Trigonal In5AlAs2Sb4 from first principles

The starting structure is that of InSb (F-43m), with 1/6 of the In replaced by Al and 1/3 of the Sb replaced by As in one ordered arrangement.

We optimised the atoms and lattice with plane-wave PBE in VASP, keeping the symmetry. For comparison we relaxed it with the machine-learned potential PET-OMAD-S.

Computing times, on virtual CPUs of a shared server
Method | k-points | One run
PBE (VASP) | 8×8×2 | 4 min on 2 CPUs
r2SCAN+rVV10 (VASP) | 8×8×2 | 35 min on 4 CPUs
HSEsol (VASP) | 5×5×1 | 8 min on 8 CPUs
PET-OMAD-S | n/a | under 1 s on 1 CPU
One run is the wall time to compute the 12-atom cell from scratch, at fixed geometry with those k-points, plus any analysis of its bands, orbitals and charges, which differs between methods.

Formation energy (eV/atom): PBE gives −0.147, PET-OMAD-S gives −0.104
Volume per atom (Å³): PBE gives 33.03, PET-OMAD-S gives 31.44
Bulk modulus (GPa): PET-OMAD-S gives 46

It has no band gap in PBE.

At 0 K, PET-OMAD-S finds no imaginary vibration in a supercell of 48 atoms.

The crystal is trigonal (P3m1). Its primitive cell in POSCAR format:
In5AlAs2Sb4
1.0
2.2678 -3.9279 0
-4.5356 0 0
0 0 -22.2463
Al As In Sb
1 2 5 4
Direct
0 0 0.5007
0.3333 0.6667 0.4723
0 0 0.6123
0 0 0.0002
0.6667 0.3333 0.1759
0.3333 0.6667 0.3515
0.6667 0.3333 0.6488
0.3333 0.6667 0.8247
0 0 0.1286
0.6667 0.3333 0.304
0.6667 0.3333 0.7779
0.3333 0.6667 0.9532

Al has 4 As at 2.48 to 2.69 Å.